Relaxed structures: Cu

Biaxial strain was applied to pure Cu in the (11-20) plane. Positive strain is tensile. The atoms and the rest of the lattice relaxed, so that the only stress is the imposed one.

Cu (P63/mmc), relaxed in WC (GPAW):
{"group": "P6_3/mmc", "cell": {"a": 2.535, "c": 4.139}, "sites": [["Cu", "2c", "1/3", "2/3", 0.25]]}

Cu (P63/mmc), relaxed in PBE (SIESTA):
{"group": "P6_3/mmc", "cell": {"a": 2.56, "c": 4.186}, "sites": [["Cu", "2c", "1/3", "2/3", 0.25]]}

Cu (P63/mmc), -2.4% biaxial strain in the (11-20) plane, relaxed in PBEsol (VASP):
{"group": "Cmcm", "cell": {"a": 2.595, "b": 4.267, "c": 4.02}, "sites": [["Cu", "4c", 0, 0.3249, 0.75]]}

Cu (P63/mmc), -2.4% biaxial strain in the (11-20) plane, relaxed in WC (GPAW):
{"group": "Cmcm", "cell": {"a": 2.608, "b": 4.285, "c": 4.04}, "sites": [["Cu", "4c", 0, 0.3249, 0.75]]}

Cu (P63/mmc), -2.4% biaxial strain in the (11-20) plane, relaxed in PBE (SIESTA):
{"group": "Cmcm", "cell": {"a": 2.635, "b": 4.328, "c": 4.085}, "sites": [["Cu", "4c", 0, 0.3239, 0.75]]}

Cu (P63/mmc), -1.2% biaxial strain in the (11-20) plane, relaxed in PBEsol (VASP):
{"group": "Cmcm", "cell": {"a": 2.555, "b": 4.32, "c": 4.069}, "sites": [["Cu", "4c", 0, 0.3298, 0.75]]}

Cu (P63/mmc), -1.2% biaxial strain in the (11-20) plane, relaxed in WC (GPAW):
{"group": "Cmcm", "cell": {"a": 2.568, "b": 4.338, "c": 4.089}, "sites": [["Cu", "4c", 0, 0.3299, 0.75]]}

Cu (P63/mmc), -1.2% biaxial strain in the (11-20) plane, relaxed in PBE (SIESTA):
{"group": "Cmcm", "cell": {"a": 2.597, "b": 4.381, "c": 4.135}, "sites": [["Cu", "4c", 0, 0.3294, 0.75]]}

Cu (P63/mmc), +1.2% biaxial strain in the (11-20) plane, relaxed in PBEsol (VASP):
{"group": "Cmcm", "cell": {"a": 2.497, "b": 4.424, "c": 4.168}, "sites": [["Cu", "4c", 0, 0.3359, 0.25]]}

Cu (P63/mmc), +1.2% biaxial strain in the (11-20) plane, relaxed in WC (GPAW):
{"group": "Cmcm", "cell": {"a": 2.507, "b": 4.443, "c": 4.189}, "sites": [["Cu", "4c", 0, 0.3361, 0.25]]}

Cu (P63/mmc), +1.2% biaxial strain in the (11-20) plane, relaxed in PBE (SIESTA):
{"group": "Cmcm", "cell": {"a": 2.535, "b": 4.488, "c": 4.235}, "sites": [["Cu", "4c", 0, 0.3365, 0.25]]}

Cu (P63/mmc), +2.4% biaxial strain in the (11-20) plane, relaxed in PBEsol (VASP):
{"group": "Cmcm", "cell": {"a": 2.469, "b": 4.477, "c": 4.218}, "sites": [["Cu", "4c", 0, 0.3387, 0.25]]}

Cu (P63/mmc), +2.4% biaxial strain in the (11-20) plane, relaxed in WC (GPAW):
{"group": "Cmcm", "cell": {"a": 2.479, "b": 4.496, "c": 4.238}, "sites": [["Cu", "4c", 0, 0.3388, 0.25]]}

Cu (P63/mmc), +2.4% biaxial strain in the (11-20) plane, relaxed in r2SCAN (VASP):
{"group": "Cmcm", "cell": {"a": 2.479, "b": 4.494, "c": 4.234}, "sites": [["Cu", "4c", 0, 0.3392, 0.25]]}

Cu (P63/mmc), +2.4% biaxial strain in the (11-20) plane, relaxed in PBE (SIESTA):
{"group": "Cmcm", "cell": {"a": 2.51, "b": 4.541, "c": 4.285}, "sites": [["Cu", "4c", 0, 0.3393, 0.25]]}

Cu (P63/mmc), +2.4% biaxial strain in the (11-20) plane, other dimensions held, relaxed in PBEsol (VASP):
{"group": "Cmcm", "cell": {"a": 2.524, "b": 4.477, "c": 4.218}, "sites": [["Cu", "4c", 0, 0.3358, 0.25]]}

Cu (P63/mmc), +2.4% biaxial strain in the (11-20) plane, other dimensions held, relaxed in WC (GPAW):
{"group": "Cmcm", "cell": {"a": 2.535, "b": 4.496, "c": 4.238}, "sites": [["Cu", "4c", 0, 0.336, 0.25]]}

Cu (P63/mmc), +2.4% biaxial strain in the (11-20) plane, other dimensions held, relaxed in PBE (SIESTA):
{"group": "Cmcm", "cell": {"a": 2.56, "b": 4.541, "c": 4.285}, "sites": [["Cu", "4c", 0, 0.3365, 0.25]]}
